Relaxed structures: Ni3Sn2Bi2

A uniaxial stress strained Ni3Sn2Bi2 along [100]. Positive strain is tensile. Indices refer to the conventional cell of the ordered crystal (Cm). The atoms and the rest of the lattice relaxed, so that the only stress is the imposed one.

Ni3Sn2Bi2 (Cm), -2% uniaxial strain along [100], relaxed in PBE (Quantum ESPRESSO):
{"group": "Cm", "cell": {"a": 12.435, "b": 4.176, "c": 5.499, "beta": 104.35}, "sites": [["Bi", "2a", 0.328, 0.5, 0.1827], ["Bi", "2a", 0.4289, 0, 0.6935], ["Ni", "2a", 0.0087, 0, 0.0139], ["Ni", "2a", 0.2149, 0, 0.3365], ["Ni", "2a", 0.273, 0.5, 0.6609], ["Sn", "2a", 0.0768, 0.5, 0.3079], ["Sn", "2a", 0.1698, 0, 0.8047]]}

Ni3Sn2Bi2 (Cm), -1% uniaxial strain along [100], relaxed in PBE (Quantum ESPRESSO):
{"group": "Cm", "cell": {"a": 12.562, "b": 4.16, "c": 5.484, "beta": 104.09}, "sites": [["Bi", "2a", 0.3283, 0.5, 0.1817], ["Bi", "2a", 0.4285, 0, 0.6937], ["Ni", "2a", 0.0092, 0, 0.0152], ["Ni", "2a", 0.215, 0, 0.3359], ["Ni", "2a", 0.2719, 0.5, 0.6591], ["Sn", "2a", 0.0775, 0.5, 0.3086], ["Sn", "2a", 0.1697, 0, 0.8059]]}

Ni3Sn2Bi2 (Cm), +1% uniaxial strain along [100], relaxed in PBE (Quantum ESPRESSO):
{"group": "Cm", "cell": {"a": 12.815, "b": 4.128, "c": 5.456, "beta": 103.64}, "sites": [["Bi", "2a", 0.3289, 0.5, 0.1796], ["Bi", "2a", 0.4277, 0, 0.6939], ["Ni", "2a", 0.0102, 0, 0.017], ["Ni", "2a", 0.2153, 0, 0.3353], ["Ni", "2a", 0.2699, 0.5, 0.6557], ["Sn", "2a", 0.0786, 0.5, 0.3102], ["Sn", "2a", 0.1695, 0, 0.8083]]}

Ni3Sn2Bi2 (Cm), +2% uniaxial strain along [100], relaxed in PBE (Quantum ESPRESSO):
{"group": "Cm", "cell": {"a": 12.942, "b": 4.112, "c": 5.444, "beta": 103.4}, "sites": [["Bi", "2a", 0.3291, 0.5, 0.1785], ["Bi", "2a", 0.4274, 0, 0.6941], ["Ni", "2a", 0.0106, 0, 0.0178], ["Ni", "2a", 0.2154, 0, 0.3351], ["Ni", "2a", 0.269, 0.5, 0.654], ["Sn", "2a", 0.0791, 0.5, 0.3111], ["Sn", "2a", 0.1694, 0, 0.8094]]}

Ni3Sn2Bi2 (Cm), +2% uniaxial strain along [100], other dimensions held, relaxed in PBE (Quantum ESPRESSO):
{"group": "Cm", "cell": {"a": 12.942, "b": 4.144, "c": 5.476, "beta": 104.13}, "sites": [["Bi", "2a", 0.3292, 0.5, 0.1792], ["Bi", "2a", 0.4269, 0, 0.6933], ["Ni", "2a", 0.0107, 0, 0.0172], ["Ni", "2a", 0.2157, 0, 0.3355], ["Ni", "2a", 0.269, 0.5, 0.6556], ["Sn", "2a", 0.0793, 0.5, 0.3103], ["Sn", "2a", 0.1693, 0, 0.809]]}
